Crystal record: Ho9Cr4Pd (P63/mmc)

The starting structure is that of Zr9Mo4Co (P63/mmc), with Zr replaced by Ho, Mo replaced by Cr, and Co replaced by Pd.

Method
VASP relaxed the atoms and the lattice in PBE, with PBE PAW potentials (Cr_pv, Pd, Ho_3), a 520 eV cutoff, Gaussian smearing of 0.1 eV and 3×3×3 k-points along the computed cell's own vectors. The spins are collinear and spin–orbit coupling is left out, so no moment has an orbital part. An atom's moment is the part within a sphere round it, so the atoms' moments needn't add up to the cell's. In a test, such moments on V to Ni lay typically 0.2 to 0.4 μB from measured ordered moments. In a test, a search of spin orders like the one below ended with antiparallel spins for three in four known antiferromagnets, and with parallel ones for seven in eight ferromagnets.

Computing times, on virtual CPUs of a shared Intel Xeon server
Method | k-points | Work | Runs | Total CPU time
PBE (VASP) | 3×3×3 | 1 cell of 28 atoms, relaxed | 8 | 16 h
A total includes any relaxation, mostly from another method's geometry, and further runs for band edges, spin states, other properties or references, whose cells and meshes can differ.

A machine-learned potential finds that the relaxed structure, once disturbed, distorts and gains about 8 meV per atom or more. The 4f electrons of Ho are frozen in the core, as in Ho³⁺, so no computed moment includes theirs. By Hund's rules the free ion has 10 μB, from spin and orbit together, and a crystal's field can lower that. The PBE formation energy is against the pure elements, each relaxed by the same method, and has no fitted corrections. In a test on known compounds, such values lay typically 0.05 eV per atom from measured enthalpies, and over 0.18 in one case of ten.

Results
Property | Method and value
Net spin moment of the 28-atom cell, without the 4f electrons of Ho | PBE gives 3.16 μB
Formation energy | PBE gives 0.087 eV/atom
Volume | PBE gives 24.19 Å³ per atom

In PBE the state given has antiparallel spins that don't cancel, and no gap or one of under 0.1 eV. Its spins started with sizes of 3 μB on Cr. The crystal was first relaxed from a start with parallel spins, and one other pattern of signs was then tried at that geometry. The first state is the one given. The other had antiparallel spins that cancel, and lay 22 meV per atom of Cr above it. An order that wasn't tried may lie lower. The relaxation kept the symmetry of the atoms and their starting spins. Any distortions of under 0.02 Å were then averaged out.

As the formation energy is positive, the crystal is unstable against its elements in this method.

Structure
The crystal is hexagonal, P63/mmc (No. 194), with a = 9.195 Å, c = 9.250 Å. These and the sites are of the conventional cell, and the computed one has 28 atoms.

Element | Site | Position | Spin moment in PBE, without the 4f electrons of Ho (μB)
Cr | 2a | 0, 0, 0 | 2.43
Cr | 6h | 0.1600, 0.0800, 1/4 | −0.35
Pd | 2c | 1/3, 2/3, 1/4 | −0.01
Ho | 6h | 0.5434, 0.0868, 1/4 | 0.04
Ho | 12k | 0.1962, 0.3924, 0.0574 | 0.00